Relaxed structures: CrGaS2Br2

In a sheet of CrGaS2Br2, every Br atom was replaced by Cl or I. Each began in the structure of CrGaS2Br2, and the atoms and the in-plane lattice relaxed within its symmetry.

A sheet of CrGaS2Br2, spin-polarized, relaxed in PBEsol (GPAW):
6
Lattice="3.5182 0 0 0 4.7738 0 0 0 18.6559" pbc="T T F"
Br 0 0 6.494
Ga 1.759 0 8.326
S 1.759 2.387 8.808
S 0 0 9.998
Cr 0 2.387 10.39
Br 1.759 2.387 12.155

A sheet of CrGaS2Cl2, spin-polarized, relaxed in PBEsol (GPAW):
6
Lattice="3.4174 0 0 0 4.784 0 0 0 18.5805" pbc="T T F"
Cl 0 0 6.603
Ga 1.709 0 8.286
S 1.709 2.392 8.734
S 0 0 9.986
Cr 0 2.392 10.361
Cl 1.709 2.392 11.97

A sheet of CrGaS2I2, spin-polarized, relaxed in PBEsol (GPAW):
6
Lattice="3.693 0 0 0 4.7352 0 0 0 18.8813" pbc="T T F"
I 0 0 6.416
Ga 1.847 0 8.436
S 1.847 2.368 8.982
S 0 0 10.073
Cr 0 2.368 10.496
I 1.847 2.368 12.45

A sheet of CrGaS2Cl2, held on the lattice of CrGaS2Br2, spin-polarized, relaxed in PBEsol (GPAW):
6
Lattice="3.5185 0 0 0 4.7738 0 0 0 18.6559" pbc="T T F"
Cl 0 0 6.672
Ga 1.759 0 8.332
S 1.759 2.387 8.792
S 0 0 10.011
Cr 0 2.387 10.395
Cl 1.759 2.387 11.971
